Relaxed structures: LaZn3Si2

In LaZn3Si2, a fraction x of the La atoms was replaced by Pr. Every composition used one cell of 12 atoms with 2 of these sites, and the atoms and the lattice relaxed.

PrZn3Si2 (P6/mmm), spin-polarized, relaxed in PBEsol:
{"group": "P6/mmm", "cell": {"a": 5.366, "c": 4.059}, "sites": [["Pr", "1a", 0, 0, 0], ["Si", "2c", "1/3", "2/3", 0], ["Zn", "3g", 0, 0.5, 0.5]]}
